Magnetic moments of YCoP (P63/mmc)

The starting structure is that of HoPtAs (P63/mmc), with Pt replaced by Co, As replaced by P, and Ho replaced by Y.

Method
VASP relaxed the atoms and the lattice in PBE, with PBE PAW potentials (P, Co, Y_sv), a 520 eV cutoff, Gaussian smearing of 0.1 eV and 8×8×2 k-points along the computed cell's own vectors. The spins are collinear and spin–orbit coupling is left out, so no moment has an orbital part. An atom's moment is the part within a sphere round it, so the atoms' moments needn't add up to the cell's. In a test, a search of spin orders like the one below ended with antiparallel spins for three in four known antiferromagnets, and with parallel ones for seven in eight ferromagnets.

Computing times, on virtual CPUs of a shared Intel Xeon server
Method | k-points | Work | Runs | Total CPU time
PBE (VASP) | 8×8×2 | 1 cell of 12 atoms, relaxed | 7 | 8 h
A total includes any relaxation, mostly from another method's geometry, and further runs for band edges, spin states, other properties or references, whose cells and meshes can differ.

The PBE formation energy is against the pure elements, each relaxed by the same method, and has no fitted corrections. In a test on known compounds, such values lay typically 0.05 eV per atom from measured enthalpies, and over 0.18 in one case of ten. It doesn't show whether the crystal is stable against other compounds.

Results
Property | Method and value
Net spin moment of the 12-atom cell | PBE gives 0.78 μB
Formation energy | PBE gives −1.085 eV/atom
Volume | PBE gives 16.94 Å³ per atom

In PBE the state given has parallel spins, and no gap or one of under 0.1 eV. Its spins started with sizes of 2.5 μB on Co. The crystal was first relaxed from a start with parallel spins, and two other patterns of signs were then tried at that geometry. The first state is the one given. The nearest other had no atom with a moment of 0.1 μB or more, with a net moment of 0.00 μB for this cell, and lay within 1 meV per atom of Co of it, above or below. So small a difference leaves the true order open. The relaxation kept the symmetry of the atoms and their starting spins. Any distortions of under 0.02 Å were then averaged out.

Structure
The crystal is hexagonal, P63/mmc (No. 194), with a = 3.836 Å, c = 15.950 Å. These and the sites are of the conventional cell, and the computed one has 12 atoms.

Element | Site | Position | Spin moment in PBE (μB)
P | 4f | 2/3, 1/3, 0.1242 | 0.01
Co | 4f | 1/3, 2/3, 0.1267 | 0.21
Y | 2a | 0, 0, 0 | −0.02
Y | 2b | 0, 0, 1/4 | −0.01